Crystal record: Mg3Y16Ni4Al (R3m)

The starting structure is Materials Project mp-1216272.

Method
VASP relaxed the atoms and the lattice in PBE, with PBE PAW potentials (Mg, Al, Ni_pv, Y_sv), a 520 eV cutoff, Gaussian smearing of 0.1 eV and 4×4×4 k-points along the computed cell's own vectors. The spins are collinear and spin–orbit coupling is left out, so no moment has an orbital part. An atom's moment is the part within a sphere round it, so the atoms' moments needn't add up to the cell's.

Computing times, on virtual CPUs of a shared Intel Xeon server
Method | k-points | Work | Runs | Total CPU time
PBE (VASP) | 4×4×4 | 1 cell of 24 atoms, relaxed | 4 | 11 h
A total includes any relaxation, mostly from another method's geometry, and further runs for band edges, spin states, other properties or references, whose cells and meshes can differ.

The PBE formation energy is against the pure elements, each relaxed by the same method, and has no fitted corrections. In a test on known compounds, such values lay typically 0.05 eV per atom from measured enthalpies, and over 0.18 in one case of ten. It doesn't show whether the crystal is stable against other compounds.

Structure
The crystal is trigonal (R3m). Its 24-atom cell in extended XYZ format, in Å:
24
Lattice="4.8155 2.7802 7.8201 -4.8155 2.7802 7.8201 0 -5.5604 7.8201" pbc="T T T"
Mg 0 -1.742 12.306
Mg 1.508 0.871 12.306
Mg -1.508 0.871 12.306
Al 0 0 9.806
Ni 0 0 20.117
Ni 0 2.405 16.761
Ni -2.083 -1.202 16.761
Ni 2.083 -1.202 16.761
Y 1.77 -1.022 7.344
Y -1.77 -1.022 7.344
Y 0 2.044 7.344
Y -1.788 1.032 4.419
Y 1.788 1.032 4.419
Y 0 -2.065 4.419
Y 3.012 -1.739 14.179
Y -3.012 -1.739 14.179
Y 0 3.478 14.179
Y -2.981 1.721 9.304
Y 2.981 1.721 9.304
Y 0 -3.442 9.304
Y 0 0 15.342
Y 0 3.373 10.53
Y -2.921 -1.686 10.53
Y 2.921 -1.686 10.53

Spin moments in μB, in the same order of atoms:
PBE: 0.00 0.00 0.00 0.00 0.00 0.00 0.00 0.00 0.00 0.00 0.00 0.00 0.00 0.00 0.00 0.00 0.00 0.00 0.00 0.00 0.00 0.00 0.00 0.00

Results
Property | Method and value
Net spin moment of the 24-atom cell | PBE gives 0.00 μB
Formation energy | PBE gives −0.245 eV/atom
Volume | PBE gives 26.17 Å³ per atom

In PBE the state given has no atom with a moment of 0.1 μB or more, and no gap or one of under 0.1 eV. Its spins started with sizes of 1.5 μB on Ni. The crystal was first relaxed from a start with parallel spins, and two other patterns of signs were then tried at that geometry. Both ended with much the same moments as the first. An order that wasn't tried may lie lower. The relaxation kept the symmetry of the atoms and their starting spins. Any distortions of under 0.02 Å were then averaged out.